Orthorhombic Sm2PtNiP2 from first principles

The starting structure is that of CaPtP (Pmc21), with Ca replaced by Sm, and the Pt on one of its sites replaced by Ni.

Method
VASP relaxed the atoms and the lattice in PBE, with PBE PAW potentials (P, Ni_pv, Sm_3, Pt), a 520 eV cutoff, Gaussian smearing of 0.1 eV and 7×3×4 k-points along the computed cell's own vectors. The spins are collinear and spin–orbit coupling is left out, so no moment has an orbital part. An atom's moment is the part within a sphere round it, so the atoms' moments needn't add up to the cell's.

Computing times, on virtual CPUs of a shared server
Method | k-points | Work | Runs | Total CPU time
PBE (VASP) | 7×3×4 | 1 cell of 12 atoms, relaxed | 7 | 5.3 h
A total includes any relaxation, mostly from another method's geometry, and further runs for band edges, spin states, other properties or references, whose cells and meshes can differ.

The 4f electrons of Sm are frozen in the core, as in Sm³⁺, so no computed moment includes theirs. By Hund's rules the free ion has 0.71 μB, from spin and orbit together, and a crystal's field can lower that. The PBE formation energy is against the pure elements, each relaxed by the same method, and has no fitted corrections. In a test on known compounds, such values lay typically 0.05 eV per atom from measured enthalpies, and over 0.18 in one case of ten. It doesn't show whether the crystal is stable against other compounds.

Structure
The crystal is orthorhombic, Pmc21 (No. 26), with a = 4.016 Å, b = 8.106 Å, c = 6.994 Å. These and the sites are of the conventional cell, and the computed one has 12 atoms.

Element | Site | Position | Spin moment in PBE, without the 4f electrons of Sm (μB)
P | 2b | 1/2, 0.1139, 0.7280 | 0.00
P | 2b | 1/2, 0.3613, 0.2111 | 0.00
Ni | 2b | 1/2, 0.1210, 0.0535 | 0.00
Sm | 2a | 0, 0.1211, 0.3891 | 0.00
Sm | 2a | 0, 0.6306, 0.3888 | 0.00
Pt | 2b | 1/2, 0.6261, 0.0553 | 0.00

Results
Property | Method and value
Net spin moment of the 12-atom cell, without the 4f electrons of Sm | PBE gives 0.00 μB
Formation energy | PBE gives −1.271 eV/atom
Volume | PBE gives 18.97 Å³ per atom

In PBE the state given has no atom with a moment of 0.1 μB or more, and no gap or one of under 0.1 eV. Its spins started with sizes of 1.5 μB on Ni. The crystal was first relaxed from a start with parallel spins, and two other patterns of signs were then tried at that geometry. Both ended with much the same moments as the first. An order that wasn't tried may lie lower. The relaxation kept the symmetry of the atoms and their starting spins. Any distortions of under 0.02 Å were then averaged out.